Computed properties of Ba2PBr (R-3m)

Ba2PBr was derived from Ba2PCl (R-3m) by replacing Cl by Br.

We optimised the atoms and lattice with plane-wave PBEsol in GPAW, keeping the symmetry. We then ran the hybrid HSE06 (VASP) on the result. For comparison we relaxed it with the machine-learned potential PET-OMat-S.

Computing times, on virtual CPUs of a shared Intel Xeon server
Method | k-points | One run
PBEsol (GPAW) | 7×7×7 | 81 s on 2 CPUs
r2SCAN (VASP) | 7×7×7 | not given
HSE06 (VASP) | 4×4×4 | not given
PET-OMat-S | n/a | under 1 s on 1 CPU
One run is the wall time to compute the 4-atom cell from scratch, at fixed geometry with those k-points, plus any analysis of its bands, orbitals and charges, which differs between methods.

The formation energy's elemental references include the Br2 molecule and orthorhombic P. For the thermal conductivity, force constants were fitted to randomly displaced supercells, with k-meshes of their own, for the phonons' Boltzmann equation with three-phonon, four-phonon and isotope scattering. The crystal is perfect, ordered and at its 0 K volume, and conduction by electrons is left out. With PBEsol, half of 51 measured crystals came within a fifth and nine in ten within a factor of 1.7, not counting the softest and most anharmonic, for which no value is given. Heat that tunnels between modes is added, by Wigner's formula. A learned potential lacks long-range dipole forces, and is typically 10 to 25% from DFT.

Property | Method and value
Band gap (eV) | PBEsol gives 1.08, HSE06 gives 1.87
Formation energy (eV/atom) | PBEsol gives −1.640, PET-OMat-S gives −1.636
Volume per atom (Å³) | PBEsol gives 36.21, PET-OMat-S gives 38.42
Mean lattice thermal conductivity at 300 K (W/(m K)) | PBEsol gives 1.95, PET-OMat-S gives 1.54

In PBEsol the gap is direct; the valence edge is mainly P p; the conduction edge is mainly Ba d.

At 0 K, PBEsol finds no imaginary vibration at the zone centre.

The crystal is trigonal (R-3m). Its primitive cell in extended XYZ format, in Å:
4
Lattice="4.6378 0 0 -2.3189 -4.0164 0 0 2.6776 -7.7756" pbc="T T T"
P 2.319 1.339 -3.888
Br 0 0 0
Ba 0 0 -5.562
Ba 2.319 -1.339 -2.213